Relaxed structures: LaRhGa

In LaRhGa, one Ga atom in 8 was replaced by Zn, Ge or Pb. All runs used one cell of 24 atoms, in which the atoms and the lattice relaxed.

LaRhGa (P4/nmm), relaxed in r2SCAN+rVV10+SOC:
{"group": "P4/nmm", "origin": 2, "cell": {"a": 4.314, "c": 7.13}, "sites": [["Ga", "2c", 0.25, 0.25, 0.8127], ["La", "2c", 0.25, 0.25, 0.3103], ["Rh", "2a", 0.25, 0.75, 0]]}

LaRhGa (P4/nmm), relaxed in HSE06:
{"group": "P4/nmm", "origin": 2, "cell": {"a": 4.33, "c": 7.208}, "sites": [["Ga", "2c", 0.25, 0.25, 0.8171], ["La", "2c", 0.25, 0.25, 0.3075], ["Rh", "2a", 0.25, 0.75, 0]]}

LaRhGa (P4/nmm), relaxed in HISS:
{"group": "P4/nmm", "origin": 2, "cell": {"a": 4.324, "c": 7.217}, "sites": [["Ga", "2c", 0.25, 0.25, 0.8202], ["La", "2c", 0.25, 0.25, 0.3078], ["Rh", "2a", 0.25, 0.75, 0]]}

Zn substituting for Ga in LaRhGa (P4/nmm), 1 in 8, relaxed in r2SCAN:
{"group": "I4mm", "cell": {"a": 8.711, "c": 14.254}, "sites": [["Ga", "2a", 0, 0, 0.9036], ["Ga", "4b", 0, 0.5, 0.407], ["Ga", "8c", 0.2483, 0.2483, 0.0933], ["La", "2a", 0, 0, 0.1539], ["La", "2a", 0, 0, 0.6517], ["La", "4b", 0, 0.5, 0.1521], ["La", "8c", 0.2479, 0.2479, 0.3479], ["Rh", "8d", 0, 0.2488, 0.9987], ["Rh", "8d", 0, 0.2519, 0.5019], ["Zn", "2a", 0, 0, 0.4053]]}

Zn substituting for Ga in LaRhGa (P4/nmm), 1 in 8, relaxed in PBEsol:
{"group": "I4mm", "cell": {"a": 8.606, "c": 14.063}, "sites": [["Ga", "2a", 0, 0, 0.9018], ["Ga", "4b", 0, 0.5, 0.4051], ["Ga", "8c", 0.2488, 0.2488, 0.0956], ["La", "2a", 0, 0, 0.1554], ["La", "2a", 0, 0, 0.6536], ["La", "4b", 0, 0.5, 0.1536], ["La", "8c", 0.2481, 0.2481, 0.3465], ["Rh", "8d", 0, 0.2487, 0.9991], ["Rh", "8d", 0, 0.251, 0.5013], ["Zn", "2a", 0, 0, 0.4019]]}

Zn substituting for Ga in LaRhGa (P4/nmm), 1 in 8, relaxed in r2SCAN+rVV10+SOC:
{"group": "I4mm", "cell": {"a": 8.668, "c": 14.147}, "sites": [["Ga", "2a", 0, 0, 0.903], ["Ga", "4b", 0, 0.5, 0.4063], ["Ga", "8c", 0.2484, 0.2484, 0.0941], ["La", "2a", 0, 0, 0.1551], ["La", "2a", 0, 0, 0.6534], ["La", "4b", 0, 0.5, 0.1534], ["La", "8c", 0.2478, 0.2478, 0.3466], ["Rh", "8d", 0, 0.2488, 0.9988], ["Rh", "8d", 0, 0.2516, 0.5017], ["Zn", "2a", 0, 0, 0.4044]]}

Zn substituting for Ga in LaRhGa (P4/nmm), 1 in 8, relaxed in HSE06:
{"group": "I4mm", "cell": {"a": 8.71, "c": 14.286}, "sites": [["Ga", "2a", 0, 0, 0.9051], ["Ga", "4b", 0, 0.5, 0.4081], ["Ga", "8c", 0.2479, 0.2479, 0.0919], ["La", "2a", 0, 0, 0.1535], ["La", "2a", 0, 0, 0.6509], ["La", "4b", 0, 0.5, 0.1522], ["La", "8c", 0.2485, 0.2485, 0.348], ["Rh", "8d", 0, 0.2492, 0.9984], ["Rh", "8d", 0, 0.2527, 0.5023], ["Zn", "2a", 0, 0, 0.4071]]}

Zn substituting for Ga in LaRhGa (P4/nmm), 1 in 8, relaxed in HISS:
{"group": "I4mm", "cell": {"a": 8.699, "c": 14.311}, "sites": [["Ga", "2a", 0, 0, 0.9067], ["Ga", "4b", 0, 0.5, 0.4095], ["Ga", "8c", 0.2479, 0.2479, 0.0903], ["La", "2a", 0, 0, 0.1534], ["La", "2a", 0, 0, 0.6513], ["La", "4b", 0, 0.5, 0.1526], ["La", "8c", 0.2485, 0.2485, 0.3477], ["Rh", "8d", 0, 0.2493, 0.9984], ["Rh", "8d", 0, 0.253, 0.5024], ["Zn", "2a", 0, 0, 0.4089]]}

Ge substituting for Ga in LaRhGa (P4/nmm), 1 in 8, relaxed in r2SCAN:
{"group": "I4mm", "cell": {"a": 8.632, "c": 14.452}, "sites": [["Ga", "2a", 0, 0, 0.9081], ["Ga", "4b", 0, 0.5, 0.4083], ["Ga", "8c", 0.2496, 0.2496, 0.5932], ["Ge", "2a", 0, 0, 0.4045], ["La", "2a", 0, 0, 0.1558], ["La", "2a", 0, 0, 0.6548], ["La", "4b", 0, 0.5, 0.1535], ["La", "8c", 0.2495, 0.2495, 0.8455], ["Rh", "8d", 0, 0.2469, 0.4993], ["Rh", "8d", 0, 0.2501, 0.0003]]}

Ge substituting for Ga in LaRhGa (P4/nmm), 1 in 8, relaxed in PBEsol:
{"group": "I4mm", "cell": {"a": 8.53, "c": 14.249}, "sites": [["Ga", "2a", 0, 0, 0.9059], ["Ga", "4b", 0, 0.5, 0.4055], ["Ga", "8c", 0.2496, 0.2496, 0.5953], ["Ge", "2a", 0, 0, 0.4038], ["La", "2a", 0, 0, 0.1572], ["La", "2a", 0, 0, 0.6565], ["La", "4b", 0, 0.5, 0.1557], ["La", "8c", 0.2495, 0.2495, 0.8437], ["Rh", "8d", 0, 0.2475, 0.4993], ["Rh", "8d", 0, 0.2504, 0.0003]]}

Ge substituting for Ga in LaRhGa (P4/nmm), 1 in 8, relaxed in r2SCAN+rVV10+SOC:
{"group": "I4mm", "cell": {"a": 8.591, "c": 14.335}, "sites": [["Ga", "2a", 0, 0, 0.9074], ["Ga", "4b", 0, 0.5, 0.4073], ["Ga", "8c", 0.2496, 0.2496, 0.594], ["Ge", "2a", 0, 0, 0.404], ["La", "2a", 0, 0, 0.1572], ["La", "2a", 0, 0, 0.6561], ["La", "4b", 0, 0.5, 0.1551], ["La", "8c", 0.2494, 0.2494, 0.8441], ["Rh", "8d", 0, 0.2472, 0.4993], ["Rh", "8d", 0, 0.2502, 0.0003]]}

Ge substituting for Ga in LaRhGa (P4/nmm), 1 in 8, relaxed in HSE06:
{"group": "I4mm", "cell": {"a": 8.615, "c": 14.524}, "sites": [["Ga", "2a", 0, 0, 0.9093], ["Ga", "4b", 0, 0.5, 0.4102], ["Ga", "8c", 0.2493, 0.2493, 0.5917], ["Ge", "2a", 0, 0, 0.4056], ["La", "2a", 0, 0, 0.1558], ["La", "2a", 0, 0, 0.6553], ["La", "4b", 0, 0.5, 0.153], ["La", "8c", 0.2499, 0.2499, 0.8458], ["Rh", "8d", 0, 0.2463, 0.4991], ["Rh", "8d", 0, 0.2497, 0.0003]]}

Ge substituting for Ga in LaRhGa (P4/nmm), 1 in 8, relaxed in HISS:
{"group": "I4mm", "cell": {"a": 8.608, "c": 14.534}, "sites": [["Ga", "2a", 0, 0, 0.9108], ["Ga", "4b", 0, 0.5, 0.4117], ["Ga", "8c", 0.2493, 0.2493, 0.5903], ["Ge", "2a", 0, 0, 0.4068], ["La", "2a", 0, 0, 0.1557], ["La", "2a", 0, 0, 0.6552], ["La", "4b", 0, 0.5, 0.1529], ["La", "8c", 0.25, 0.25, 0.3459], ["Rh", "8d", 0, 0.2463, 0.4991], ["Rh", "8d", 0, 0.2497, 0.0003]]}

Pb substituting for Ga in LaRhGa (P4/nmm), 1 in 8, relaxed in r2SCAN:
{"group": "I4mm", "cell": {"a": 8.73, "c": 14.484}, "sites": [["Ga", "2a", 0, 0, 0.9151], ["Ga", "4b", 0, 0.5, 0.408], ["Ga", "8c", 0.2487, 0.2487, 0.5936], ["La", "2a", 0, 0, 0.1497], ["La", "2a", 0, 0, 0.6488], ["La", "4b", 0, 0.5, 0.153], ["La", "8c", 0.2403, 0.2403, 0.8468], ["Pb", "2a", 0, 0, 0.3855], ["Rh", "8d", 0, 0.252, 0.0019], ["Rh", "8d", 0, 0.254, 0.5025]]}

Pb substituting for Ga in LaRhGa (P4/nmm), 1 in 8, relaxed in PBEsol:
{"group": "I4mm", "cell": {"a": 8.623, "c": 14.285}, "sites": [["Ga", "2a", 0, 0, 0.9131], ["Ga", "4b", 0, 0.5, 0.405], ["Ga", "8c", 0.2488, 0.2488, 0.5957], ["La", "2a", 0, 0, 0.1502], ["La", "2a", 0, 0, 0.6509], ["La", "4b", 0, 0.5, 0.1556], ["La", "8c", 0.2402, 0.2402, 0.8448], ["Pb", "2a", 0, 0, 0.3857], ["Rh", "8d", 0, 0.2527, 0.0018], ["Rh", "8d", 0, 0.2544, 0.5024]]}

Pb substituting for Ga in LaRhGa (P4/nmm), 1 in 8, relaxed in r2SCAN+rVV10+SOC:
{"group": "I4mm", "cell": {"a": 8.686, "c": 14.361}, "sites": [["Ga", "2a", 0, 0, 0.9139], ["Ga", "4b", 0, 0.5, 0.4069], ["Ga", "8c", 0.2488, 0.2488, 0.5945], ["La", "2a", 0, 0, 0.1505], ["La", "2a", 0, 0, 0.6506], ["La", "4b", 0, 0.5, 0.1546], ["La", "8c", 0.2406, 0.2406, 0.8454], ["Pb", "2a", 0, 0, 0.3854], ["Rh", "8d", 0, 0.2521, 0.0017], ["Rh", "8d", 0, 0.254, 0.5025]]}

Pb substituting for Ga in LaRhGa (P4/nmm), 1 in 8, relaxed in HSE06:
{"group": "I4mm", "cell": {"a": 8.716, "c": 14.534}, "sites": [["Ga", "2a", 0, 0, 0.9164], ["Ga", "4b", 0, 0.5, 0.41], ["Ga", "8c", 0.2483, 0.2483, 0.5922], ["La", "2a", 0, 0, 0.1505], ["La", "2a", 0, 0, 0.6492], ["La", "4b", 0, 0.5, 0.1522], ["La", "8c", 0.2407, 0.2407, 0.8469], ["Pb", "2a", 0, 0, 0.3859], ["Rh", "8d", 0, 0.2513, 0.0022], ["Rh", "8d", 0, 0.253, 0.5021]]}

Pb substituting for Ga in LaRhGa (P4/nmm), 1 in 8, relaxed in HISS:
{"group": "I4mm", "cell": {"a": 8.704, "c": 14.557}, "sites": [["Ga", "2a", 0, 0, 0.9176], ["Ga", "4b", 0, 0.5, 0.4118], ["Ga", "8c", 0.2484, 0.2484, 0.5907], ["La", "2a", 0, 0, 0.1512], ["La", "2a", 0, 0, 0.6493], ["La", "4b", 0, 0.5, 0.1521], ["La", "8c", 0.2409, 0.2409, 0.8469], ["Pb", "2a", 0, 0, 0.3867], ["Rh", "8d", 0, 0.2511, 0.0022], ["Rh", "8d", 0, 0.2526, 0.5021]]}
